Relaxed structures: Li2PbGeS3Se

The S and Se atoms of Li2PbGeS3Se were arranged in different patterns on the sites that they share. All patterns used one cell of 16 atoms with 8 of these sites, and the atoms and the lattice relaxed.

Li2PbGeS3Se (Cm), Cm order with 50% unlike pairs, relaxed in HSE06 (VASP):
{"group": "Cm", "cell": {"a": 8.034, "b": 9.229, "c": 6.127, "beta": 130.11}, "sites": [["Ge", "2a", 0.022, 0, 0.5198], ["Li", "4b", 0.4966, 0.2585, 0.0002], ["Pb", "2a", 0.4923, 0, 0.4707], ["S", "2a", 0.0605, 0, 0.9119], ["S", "4b", 0.172, 0.1967, 0.5064], ["Se", "2a", 0.1504, 0.5, 0.1152]]}

Li2PbGeS3Se (Cm), Cm order with 50% unlike pairs, relaxed in PBEsol (GPAW):
{"group": "Cm", "cell": {"a": 7.752, "b": 9.209, "c": 6.073, "beta": 128.93}, "sites": [["Ge", "2a", 0.0227, 0, 0.5183], ["Li", "4b", 0.4885, 0.259, 0.0013], ["Pb", "2a", 0.4949, 0, 0.4796], ["S", "2a", 0.0562, 0, 0.9108], ["S", "4b", 0.1819, 0.1983, 0.5069], ["Se", "2a", 0.1478, 0.5, 0.1055]]}

Li2PbGeS3Se (Cm), Cm order with 50% unlike pairs, relaxed in r2SCAN (VASP):
{"group": "Cm", "cell": {"a": 7.997, "b": 9.241, "c": 6.128, "beta": 129.83}, "sites": [["Ge", "2a", 0.0218, 0, 0.5193], ["Li", "4b", 0.4954, 0.2586, 0.0005], ["Pb", "2a", 0.4929, 0, 0.4734], ["S", "2a", 0.059, 0, 0.9108], ["S", "4b", 0.1735, 0.1971, 0.5069], ["Se", "2a", 0.151, 0.5, 0.1124]]}

Li2PbGeS3Se (Cmm2), Cm order with 44% unlike pairs, relaxed in PBEsol (GPAW) (doubtful: it relaxed to a cell whose proportions differ from the given one's by over 8%):
{"group": "Cmm2", "cell": {"a": 9.238, "b": 9.431, "c": 7.737}, "sites": [["Ge", "2a", 0, 0, 0.7681], ["Ge", "2b", 0, 0.5, 0.2568], ["Li", "4c", 0.25, 0.25, 0.0004], ["Li", "4c", 0.25, 0.25, 0.4786], ["Pb", "2a", 0, 0, 0.2526], ["Pb", "2b", 0, 0.5, 0.769], ["S", "4d", 0.1973, 0, 0.9343], ["S", "4d", 0.1982, 0.5, 0.4206], ["S", "4e", 0, 0.3039, 0.0939], ["Se", "4e", 0, 0.2052, 0.5958]]}

Li2PbGeS3Se (Cmm2), Cm order with 44% unlike pairs, relaxed in r2SCAN (VASP):
{"group": "Cmm2", "cell": {"a": 9.241, "b": 9.34, "c": 8.077}, "sites": [["Ge", "2a", 0, 0, 0.7658], ["Ge", "2b", 0, 0.5, 0.2557], ["Li", "4c", 0.25, 0.25, 0.0074], ["Li", "4c", 0.25, 0.25, 0.4851], ["Pb", "2a", 0, 0, 0.2424], ["Pb", "2b", 0, 0.5, 0.7819], ["S", "4d", 0.1946, 0, 0.9278], ["S", "4d", 0.1995, 0.5, 0.4068], ["S", "4e", 0, 0.3053, 0.0956], ["Se", "4e", 0, 0.2062, 0.6014]]}

Li2PbGeS3Se (Cmc21), Cm order with 39% unlike pairs, relaxed in PBEsol (GPAW):
{"group": "Cmc2_1", "cell": {"a": 9.248, "b": 9.442, "c": 7.711}, "sites": [["Ge", "4a", 0, 0.246, 0.2631], ["Li", "8b", 0.242, 0.0065, 0.9901], ["Pb", "4a", 0, 0.2495, 0.7566], ["S", "4a", 0, 0.0522, 0.0985], ["S", "8b", 0.1977, 0.2444, 0.4286], ["Se", "4a", 0, 0.453, 0.0914]]}

Li2PbGeS3Se (Cmc21), Cm order with 39% unlike pairs, relaxed in r2SCAN (VASP):
{"group": "Cmc2_1", "cell": {"a": 9.251, "b": 9.418, "c": 7.953}, "sites": [["Ge", "4a", 0, 0.2452, 0.2624], ["Li", "8b", 0.2418, 0.0067, 0.9941], ["Pb", "4a", 0, 0.2512, 0.7561], ["S", "4a", 0, 0.0535, 0.1015], ["S", "8b", 0.1965, 0.2443, 0.422], ["Se", "4a", 0, 0.4515, 0.0949]]}

Li2PbGeS3Se (Cc), relaxed in PBEsol (GPAW):
{"group": "Cc", "cell": {"a": 9.258, "b": 9.439, "c": 7.722, "beta": 90.32}, "sites": [["Ge", "4a", 0.4962, 0.2541, 0.2511], ["Li", "4a", 0.2405, 0.0064, 0.4802], ["Li", "4a", 0.2565, 0.4932, 0.9775], ["Pb", "4a", 0.0052, 0.2494, 0.2443], ["S", "4a", 0.1918, 0.2443, 0.9206], ["S", "4a", 0.297, 0.2555, 0.4128], ["S", "4a", 0.4985, 0.448, 0.0867], ["Se", "4a", 0.4989, 0.047, 0.0796]]}

Li2PbGeS3Se (Cc), relaxed in r2SCAN (VASP):
{"group": "Cc", "cell": {"a": 9.301, "b": 9.411, "c": 7.989, "beta": 90.68}, "sites": [["Ge", "4a", 0.4946, 0.2546, 0.2504], ["Li", "4a", 0.2398, 0.0062, 0.4852], ["Li", "4a", 0.2571, 0.4939, 0.9845], ["Pb", "4a", 0.0138, 0.2513, 0.2379], ["S", "4a", 0.1854, 0.2449, 0.9193], ["S", "4a", 0.2953, 0.2554, 0.4018], ["S", "4a", 0.4994, 0.4466, 0.0911], ["Se", "4a", 0.4992, 0.0492, 0.0828]]}
